Relaxed structures: CO2

A uniaxial stress strained CO2 along [001]. Positive strain is tensile. The atoms and the rest of the lattice relaxed, so that the only stress is the imposed one.

CO2 (P41212), +0.5% uniaxial strain along [001], relaxed in PBE (VASP):
{"group": "P4_12_12", "cell": {"a": 4.072, "c": 5.683}, "sites": [["C", "4a", 0.19, 0.81, 0.25], ["O", "8b", 0.1542, 0.229, 0.7922]]}

CO2 (P41212), +1% uniaxial strain along [001], relaxed in PBE (VASP):
{"group": "P4_12_12", "cell": {"a": 4.069, "c": 5.712}, "sites": [["C", "4a", 0.1902, 0.8098, 0.25], ["O", "8b", 0.1539, 0.2293, 0.7929]]}

CO2 (P41212), +1.5% uniaxial strain along [001], relaxed in PBE (VASP):
{"group": "P4_12_12", "cell": {"a": 4.066, "c": 5.74}, "sites": [["C", "4a", 0.1904, 0.8096, 0.25], ["O", "8b", 0.1537, 0.2296, 0.7935]]}

CO2 (P41212), +1.5% uniaxial strain along [001], other dimensions held, relaxed in PBE (VASP):
{"group": "P4_12_12", "cell": {"a": 4.076, "c": 5.74}, "sites": [["C", "4a", 0.1911, 0.8089, 0.25], ["O", "8b", 0.1527, 0.2297, 0.7937]]}
